Relaxed structures: RuRh4

One point defect at a time was put into RuRh4: Rh vacancy; Ru-on-Rh antisite; O interstitial. The perfect cell has 30 atoms. Its lattice was held, and the atoms relaxed.

RuRh4 (C2/m), relaxed in r2SCAN:
{"group": "C2/m", "cell": {"a": 8.491, "b": 3.791, "c": 6.004, "beta": 135.0}, "sites": [["Rh", "4i", 0.1023, 0.5, 0.4006], ["Rh", "4i", 0.2017, 0, 0.8038], ["Ru", "2a", 0, 0, 0]]}

RuRh4 (C2/m), relaxed in PBEsol:
{"group": "C2/m", "cell": {"a": 8.448, "b": 3.772, "c": 5.974, "beta": 135.0}, "sites": [["Rh", "4i", 0.1022, 0.5, 0.4005], ["Rh", "4i", 0.2016, 0, 0.8036], ["Ru", "2a", 0, 0, 0]]}

RuRh4 (C2/m), relaxed in r2SCAN+rVV10:
{"group": "C2/m", "cell": {"a": 8.465, "b": 3.779, "c": 5.986, "beta": 135.0}, "sites": [["Rh", "4i", 0.1023, 0.5, 0.4006], ["Rh", "4i", 0.2016, 0, 0.8037], ["Ru", "2a", 0, 0, 0]]}

A neutral Rh vacancy in RuRh4 (C2/m), 30-atom cell, relaxed in r2SCAN:
29
Lattice="3.002 -3.002 -5.6862 3.002 -3.002 5.6862 -6.004 -6.004 0" pbc="T T T"
Rh -2.343 -7.22 -3.831
Ru -0.023 -6.007 -3.779
Rh 2.395 -4.795 -3.797
Ru -2.994 -9.01 -1.899
Rh -0.618 -7.794 -1.908
Rh -4.195 -6.598 -1.883
Rh 1.785 -6.615 -1.892
Rh -1.837 -5.376 -1.854
Rh 4.223 -5.384 -1.92
Rh 0.604 -4.231 -1.915
Rh -1.194 -9.628 0
Rh 1.244 -8.41 0
Rh -2.4 -7.227 0
Rh 3.649 -7.186 0
Ru -5.96 -5.995 0
Ru -0.024 -6.006 0
Rh 2.391 -4.788 0
Rh -1.292 -3.63 0
Rh 1.204 -2.401 0
Ru -2.994 -9.01 1.899
Rh -0.618 -7.794 1.908
Rh -4.195 -6.598 1.883
Rh 1.785 -6.615 1.892
Rh -1.837 -5.376 1.854
Rh 4.223 -5.384 1.92
Rh 0.604 -4.231 1.915
Rh -2.343 -7.22 3.831
Ru -0.023 -6.007 3.779
Rh 2.395 -4.795 3.797

A neutral Rh vacancy in RuRh4 (C2/m), 30-atom cell, relaxed in PBEsol:
29
Lattice="2.9869 -2.9869 -5.6582 2.9869 -2.9869 5.6582 -5.9739 -5.9739 0" pbc="T T T"
Rh -2.338 -7.184 -3.808
Ru -0.021 -5.976 -3.762
Rh 2.383 -4.771 -3.778
Ru -2.98 -8.963 -1.89
Rh -0.613 -7.755 -1.897
Rh -4.174 -6.567 -1.875
Rh 1.778 -6.582 -1.884
Rh 4.201 -5.357 -1.908
Rh 0.6 -4.208 -1.904
Rh -1.823 -5.352 -1.849
Rh -1.19 -9.576 0
Rh 1.234 -8.368 0
Rh -2.389 -7.188 0
Rh 3.627 -7.154 0
Ru -5.933 -5.964 0
Ru -0.02 -5.977 0
Rh 2.379 -4.765 0
Rh -1.277 -3.61 0
Rh 1.197 -2.389 0
Rh -1.823 -5.352 1.849
Ru -2.98 -8.963 1.89
Rh -0.613 -7.755 1.897
Rh -4.174 -6.567 1.875
Rh 1.778 -6.582 1.884
Rh 4.201 -5.357 1.908
Rh 0.6 -4.208 1.904
Rh -2.338 -7.184 3.808
Ru -0.021 -5.976 3.762
Rh 2.383 -4.771 3.778

A neutral Rh vacancy in RuRh4 (C2/m), 30-atom cell, relaxed in r2SCAN+rVV10:
29
Lattice="2.9928 -2.9928 -5.6688 2.9928 -2.9928 5.6688 -5.9856 -5.9856 0" pbc="T T T"
Rh -2.336 -7.198 -3.82
Ru -0.023 -5.99 -3.769
Rh 2.388 -4.781 -3.785
Ru -2.986 -8.982 -1.893
Rh -0.616 -7.771 -1.901
Rh -4.181 -6.577 -1.876
Rh 1.781 -6.595 -1.887
Rh 4.21 -5.367 -1.914
Rh 0.601 -4.218 -1.909
Rh -1.833 -5.36 -1.847
Rh -1.191 -9.597 0
Rh 1.24 -8.386 0
Rh -2.395 -7.202 0
Rh 3.638 -7.164 0
Ru -5.94 -5.975 0
Ru -0.022 -5.989 0
Rh 2.384 -4.774 0
Rh -1.288 -3.619 0
Rh 1.198 -2.395 0
Rh -1.833 -5.36 1.847
Ru -2.986 -8.982 1.893
Rh -0.616 -7.771 1.901
Rh -4.181 -6.577 1.876
Rh 1.781 -6.595 1.887
Rh 4.21 -5.367 1.914
Rh 0.601 -4.218 1.909
Rh -2.336 -7.198 3.82
Ru -0.023 -5.99 3.769
Rh 2.388 -4.781 3.785

A neutral Ru-on-Rh antisite in RuRh4 (C2/m), 30-atom cell, relaxed in r2SCAN:
30
Lattice="3.002 -3.002 -5.6862 3.002 -3.002 5.6862 -6.004 -6.004 0" pbc="T T T"
Rh -2.379 -7.219 -3.797
Ru 0 -6.02 -3.81
Rh 2.389 -4.792 -3.789
Rh -0.614 -7.794 -1.888
Rh -4.215 -6.612 -1.885
Rh 1.788 -6.62 -1.898
Rh -1.797 -5.39 -1.893
Rh 4.215 -5.394 -1.89
Rh 0.614 -4.206 -1.889
Ru 3.003 -3.002 -1.896
Rh -1.211 -9.624 0
Rh 1.216 -8.402 0
Rh -2.391 -7.195 0
Rh 3.607 -7.222 0
Ru -5.99 -5.998 0
Ru -0.001 -5.994 0
Ru -3.621 -4.784 0
Rh 2.389 -4.795 0
Rh -1.223 -3.623 0
Rh 1.212 -2.386 0
Rh -0.614 -7.794 1.888
Rh -4.215 -6.612 1.885
Rh 1.788 -6.62 1.898
Rh -1.797 -5.39 1.893
Rh 4.215 -5.394 1.89
Rh 0.614 -4.206 1.889
Ru 3.003 -3.002 1.896
Rh -2.379 -7.219 3.797
Ru 0 -6.02 3.81
Rh 2.389 -4.792 3.789

A neutral Ru-on-Rh antisite in RuRh4 (C2/m), 30-atom cell, relaxed in PBEsol:
30
Lattice="2.9869 -2.9869 -5.6582 2.9869 -2.9869 5.6582 -5.9739 -5.9739 0" pbc="T T T"
Rh -2.369 -7.182 -3.778
Ru 0 -5.988 -3.788
Rh 2.378 -4.768 -3.771
Ru -2.986 -8.961 -1.886
Rh -0.609 -7.755 -1.88
Rh -4.193 -6.578 -1.876
Rh 1.78 -6.586 -1.888
Rh -1.789 -5.363 -1.883
Rh 4.193 -5.367 -1.882
Rh 0.61 -4.185 -1.881
Rh -1.204 -9.575 0
Rh 1.21 -8.36 0
Rh -2.38 -7.161 0
Rh 3.589 -7.184 0
Ru -5.962 -5.969 0
Ru -0.001 -5.965 0
Ru -3.6 -4.762 0
Rh 2.379 -4.771 0
Rh -1.216 -3.603 0
Rh 1.206 -2.376 0
Ru -2.986 -8.961 1.886
Rh -0.609 -7.755 1.88
Rh -4.193 -6.578 1.876
Rh 1.78 -6.586 1.888
Rh -1.789 -5.363 1.883
Rh 4.193 -5.367 1.882
Rh 0.61 -4.185 1.881
Rh -2.369 -7.182 3.778
Ru 0 -5.988 3.788
Rh 2.378 -4.768 3.771

A neutral Ru-on-Rh antisite in RuRh4 (C2/m), 30-atom cell, relaxed in r2SCAN+rVV10:
30
Lattice="2.9928 -2.9928 -5.6688 2.9928 -2.9928 5.6688 -5.9856 -5.9856 0" pbc="T T T"
Rh -2.373 -7.196 -3.785
Ru 0.001 -6.001 -3.797
Rh 2.382 -4.778 -3.778
Ru -2.992 -8.978 -1.89
Rh -0.611 -7.77 -1.883
Rh -4.201 -6.591 -1.879
Rh 1.784 -6.599 -1.892
Rh -1.792 -5.374 -1.887
Rh 4.202 -5.378 -1.885
Rh 0.612 -4.193 -1.884
Rh -1.207 -9.594 0
Rh 1.212 -8.376 0
Rh -2.384 -7.174 0
Rh 3.596 -7.199 0
Ru -5.973 -5.98 0
Ru -0.001 -5.976 0
Ru -3.609 -4.77 0
Rh 2.382 -4.78 0
Rh -1.218 -3.611 0
Rh 1.208 -2.379 0
Ru -2.992 -8.978 1.89
Rh -0.611 -7.77 1.883
Rh -4.201 -6.591 1.879
Rh 1.784 -6.599 1.892
Rh -1.792 -5.374 1.887
Rh 4.202 -5.378 1.885
Rh 0.612 -4.193 1.884
Rh -2.373 -7.196 3.785
Ru 0.001 -6.001 3.797
Rh 2.382 -4.778 3.778

A neutral O interstitial in RuRh4 (C2/m), 30-atom cell, relaxed in r2SCAN:
31
Lattice="3.002 -3.002 -5.6862 3.002 -3.002 5.6862 -6.004 -6.004 0" pbc="T T T"
Rh -2.365 -7.198 -3.795
Ru 0.02 -6.007 -3.822
Rh 2.422 -4.855 -3.796
Rh 1.314 -2.595 -3.656
Ru -2.98 -9.009 -1.87
Rh -0.606 -7.772 -1.936
Rh 1.791 -6.658 -1.93
Rh -4.19 -6.621 -1.89
Rh -1.797 -5.406 -1.902
Rh 4.21 -5.384 -1.86
Rh 0.57 -4.265 -1.904
Rh -0.98 -9.524 -0.121
Rh 2.219 -4.918 -0.133
Rh 1.289 -8.369 0.001
Rh -2.397 -7.236 -0.019
Rh 3.662 -7.223 -0.011
Ru -5.965 -6.023 -0.012
Ru -0.043 -6.04 -0.008
Rh -3.603 -4.792 -0.001
Rh -1.193 -3.635 -0.006
Rh 1.209 -2.405 -0.011
O 3.598 -4.18 0.971
Rh -0.593 -7.79 1.893
Rh -4.225 -6.588 1.89
Rh 1.798 -6.638 1.893
Rh -1.786 -5.409 1.868
Rh 0.614 -4.243 1.901
Ru -3.083 -8.8 2.062
Rh -2.324 -7.179 3.792
Ru 0.024 -6.007 3.781
Rh 2.393 -4.807 3.789

A neutral O interstitial in RuRh4 (C2/m), 30-atom cell, relaxed in PBEsol:
31
Lattice="2.9869 -2.9869 -5.6582 2.9869 -2.9869 5.6582 -5.9739 -5.9739 0" pbc="T T T"
Rh -2.355 -7.164 -3.776
Ru 0.019 -5.976 -3.802
Rh 2.412 -4.829 -3.775
Rh 1.306 -2.579 -3.64
Ru -2.965 -8.966 -1.861
Rh -0.601 -7.734 -1.926
Rh -4.17 -6.587 -1.882
Rh 1.784 -6.623 -1.92
Rh -1.788 -5.38 -1.893
Rh 0.568 -4.241 -1.894
Rh 4.188 -5.36 -1.85
Rh -0.978 -9.475 -0.12
Rh 2.21 -4.893 -0.13
Rh 1.28 -8.328 0
Rh -2.386 -7.199 -0.017
Rh 3.641 -7.187 -0.01
Ru -5.938 -5.99 -0.011
Ru -0.041 -6.01 -0.008
Rh -3.585 -4.769 -0.001
Rh -1.186 -3.615 -0.006
Rh 1.203 -2.394 -0.009
O 3.581 -4.16 0.963
Rh -0.59 -7.753 1.883
Rh -4.203 -6.554 1.882
Rh 1.79 -6.603 1.884
Rh -1.777 -5.383 1.859
Rh 0.612 -4.22 1.891
Ru -3.068 -8.761 2.047
Rh -2.315 -7.144 3.773
Ru 0.025 -5.978 3.762
Rh 2.385 -4.783 3.77

A neutral O interstitial in RuRh4 (C2/m), 30-atom cell, relaxed in r2SCAN+rVV10:
31
Lattice="2.9928 -2.9928 -5.6688 2.9928 -2.9928 5.6688 -5.9856 -5.9856 0" pbc="T T T"
Rh -2.359 -7.176 -3.784
Ru 0.019 -5.989 -3.809
Rh 2.416 -4.841 -3.784
Rh 1.31 -2.587 -3.645
Ru -2.97 -8.983 -1.863
Rh -0.603 -7.748 -1.931
Rh -4.177 -6.6 -1.886
Rh 1.787 -6.637 -1.925
Rh -1.793 -5.39 -1.897
Rh 4.195 -5.368 -1.853
Rh 0.567 -4.252 -1.898
Rh -0.977 -9.494 -0.121
Rh 2.212 -4.903 -0.132
Rh 1.285 -8.343 0
Rh -2.39 -7.214 -0.018
Rh 3.651 -7.2 -0.01
Ru -5.948 -6.003 -0.012
Ru -0.043 -6.022 -0.008
Rh -3.592 -4.778 -0.001
Rh -1.189 -3.623 -0.006
Rh 1.205 -2.399 -0.011
O 3.587 -4.167 0.967
Rh -0.592 -7.767 1.886
Rh -4.212 -6.567 1.885
Rh 1.794 -6.617 1.887
Rh -1.78 -5.393 1.862
Rh 0.614 -4.229 1.895
Ru -3.075 -8.774 2.055
Rh -2.317 -7.156 3.78
Ru 0.025 -5.989 3.769
Rh 2.388 -4.792 3.777
